Relaxed structures: AlAs

In AlAs, a fraction x of the Al atoms was replaced by In. Every composition used one cell of 12 atoms with 6 of these sites, and the atoms and the lattice relaxed.

AlAs (P63/mmc), relaxed in HISS (our DFT code):
{"group": "P6_3/mmc", "cell": {"a": 3.734, "c": 5.874}, "sites": [["Al", "2a", 0, 0, 0], ["As", "2d", "1/3", "2/3", 0.75]]}

AlAs (P63/mmc), relaxed in AM05 (SIESTA):
{"group": "P6_3/mmc", "cell": {"a": 3.758, "c": 5.964}, "sites": [["Al", "2a", 0, 0, 0], ["As", "2d", "1/3", "2/3", 0.75]]}

Al5InAs6 (P-31m), relaxed in PBEsol (our DFT code):
{"group": "P-31m", "cell": {"a": 6.552, "c": 6.096}, "sites": [["Al", "1b", 0, 0, 0.5], ["Al", "2c", "1/3", "2/3", 0], ["Al", "2d", "1/3", "2/3", 0.5], ["As", "6k", 0, 0.3448, 0.7413], ["In", "1a", 0, 0, 0]]}

Al5InAs6 (P-31m), relaxed in PBEsol+D3(BJ) (VASP):
{"group": "P-31m", "cell": {"a": 6.478, "c": 6.033}, "sites": [["Al", "1b", 0, 0, 0.5], ["Al", "2c", "1/3", "2/3", 0], ["Al", "2d", "1/3", "2/3", 0.5], ["As", "6k", 0, 0.3449, 0.7414], ["In", "1a", 0, 0, 0]]}

Al5InAs6 (P-31m), relaxed in MS1 (VASP):
{"group": "P-31m", "cell": {"a": 6.602, "c": 6.055}, "sites": [["Al", "1b", 0, 0, 0.5], ["Al", "2c", "1/3", "2/3", 0], ["Al", "2d", "1/3", "2/3", 0.5], ["As", "6k", 0, 0.3447, 0.7405], ["In", "1a", 0, 0, 0]]}

Al5InAs6 (P-31m), relaxed in HSE06 (our DFT code):
{"group": "P-31m", "cell": {"a": 6.572, "c": 6.064}, "sites": [["Al", "1b", 0, 0, 0.5], ["Al", "2c", "1/3", "2/3", 0], ["Al", "2d", "1/3", "2/3", 0.5], ["As", "6k", 0, 0.3445, 0.7411], ["In", "1a", 0, 0, 0]]}

AlIn2As3 (P6322), relaxed in PBEsol (our DFT code):
{"group": "P6_322", "cell": {"a": 6.708, "c": 6.591}, "sites": [["Al", "2c", "1/3", "2/3", 0.25], ["As", "6g", 0, 0.3448, 0.5], ["In", "2b", 0, 0, 0.25], ["In", "2d", "1/3", "2/3", 0.75]]}

AlIn2As3 (P6322), relaxed in PBEsol+D3(BJ) (VASP):
{"group": "P6_322", "cell": {"a": 6.625, "c": 6.522}, "sites": [["Al", "2c", "1/3", "2/3", 0.25], ["As", "6g", 0, 0.3446, 0.5], ["In", "2b", 0, 0, 0.25], ["In", "2d", "1/3", "2/3", 0.75]]}

AlIn2As3 (P6322), relaxed in MS1 (VASP):
{"group": "P6_322", "cell": {"a": 6.769, "c": 6.541}, "sites": [["Al", "2c", "1/3", "2/3", 0.25], ["As", "6g", 0, 0.3451, 0.5], ["In", "2b", 0, 0, 0.25], ["In", "2d", "1/3", "2/3", 0.75]]}

AlIn2As3 (P6322), relaxed in rSCAN (VASP):
{"group": "P6_322", "cell": {"a": 6.77, "c": 6.553}, "sites": [["Al", "2c", "1/3", "2/3", 0.25], ["As", "6g", 0, 0.3444, 0.5], ["In", "2b", 0, 0, 0.25], ["In", "2d", "1/3", "2/3", 0.75]]}

AlIn2As3 (P6322), relaxed in HSE06 (our DFT code):
{"group": "P6_322", "cell": {"a": 6.755, "c": 6.548}, "sites": [["Al", "2c", "1/3", "2/3", 0.25], ["As", "6g", 0, 0.3442, 0.5], ["In", "2b", 0, 0, 0.25], ["In", "2d", "1/3", "2/3", 0.75]]}

AlIn2As3 (P6322), relaxed in HISS (our DFT code):
{"group": "P6_322", "cell": {"a": 6.735, "c": 6.486}, "sites": [["Al", "2c", "1/3", "2/3", 0.25], ["As", "6g", 0, 0.3437, 0.5], ["In", "2b", 0, 0, 0.25], ["In", "2d", "1/3", "2/3", 0.75]]}

AlIn2As3 (P6322), relaxed in AM05 (SIESTA):
{"group": "P6_322", "cell": {"a": 6.775, "c": 6.582}, "sites": [["Al", "2c", "1/3", "2/3", 0.25], ["As", "6g", 0, 0.3448, 0.5], ["In", "2b", 0, 0, 0.25], ["In", "2d", "1/3", "2/3", 0.75]]}

AlIn5As6 (P-31m), relaxed in PBEsol (our DFT code):
{"group": "P-31m", "cell": {"a": 6.762, "c": 6.706}, "sites": [["Al", "1b", 0, 0, 0.5], ["As", "6k", 0, 0.3199, 0.7395], ["In", "1a", 0, 0, 0], ["In", "2c", "1/3", "2/3", 0], ["In", "2d", "1/3", "2/3", 0.5]]}

AlIn5As6 (P-31m), relaxed in PBEsol+D3(BJ) (VASP):
{"group": "P-31m", "cell": {"a": 6.675, "c": 6.64}, "sites": [["Al", "1b", 0, 0, 0.5], ["As", "6k", 0, 0.3204, 0.74], ["In", "1a", 0, 0, 0], ["In", "2c", "1/3", "2/3", 0], ["In", "2d", "1/3", "2/3", 0.5]]}

AlIn5As6 (P-31m), relaxed in MS1 (VASP):
{"group": "P-31m", "cell": {"a": 6.814, "c": 6.688}, "sites": [["Al", "1b", 0, 0, 0.5], ["As", "6k", 0, 0.3194, 0.7382], ["In", "1a", 0, 0, 0], ["In", "2c", "1/3", "2/3", 0], ["In", "2d", "1/3", "2/3", 0.5]]}

AlIn5As6 (P-31m), relaxed in HSE06 (our DFT code):
{"group": "P-31m", "cell": {"a": 6.822, "c": 6.654}, "sites": [["Al", "1b", 0, 0, 0.5], ["As", "6k", 0, 0.3209, 0.7401], ["In", "1a", 0, 0, 0], ["In", "2c", "1/3", "2/3", 0], ["In", "2d", "1/3", "2/3", 0.5]]}

InAs (P63/mmc), relaxed in PBEsol+D3(BJ) (VASP):
{"group": "P6_3/mmc", "cell": {"a": 3.892, "c": 6.725}, "sites": [["As", "2d", "1/3", "2/3", 0.75], ["In", "2a", 0, 0, 0]]}

InAs (P63/mmc), relaxed in MS1 (VASP):
{"group": "P6_3/mmc", "cell": {"a": 3.968, "c": 6.807}, "sites": [["As", "2d", "1/3", "2/3", 0.75], ["In", "2a", 0, 0, 0]]}

InAs (P63/mmc), relaxed in rSCAN (VASP):
{"group": "P6_3/mmc", "cell": {"a": 3.986, "c": 6.771}, "sites": [["As", "2c", "1/3", "2/3", 0.25], ["In", "2a", 0, 0, 0]]}

InAs (P63/mmc), relaxed in HISS (our DFT code):
{"group": "P6_3/mmc", "cell": {"a": 3.964, "c": 6.693}, "sites": [["As", "2d", "1/3", "2/3", 0.75], ["In", "2a", 0, 0, 0]]}
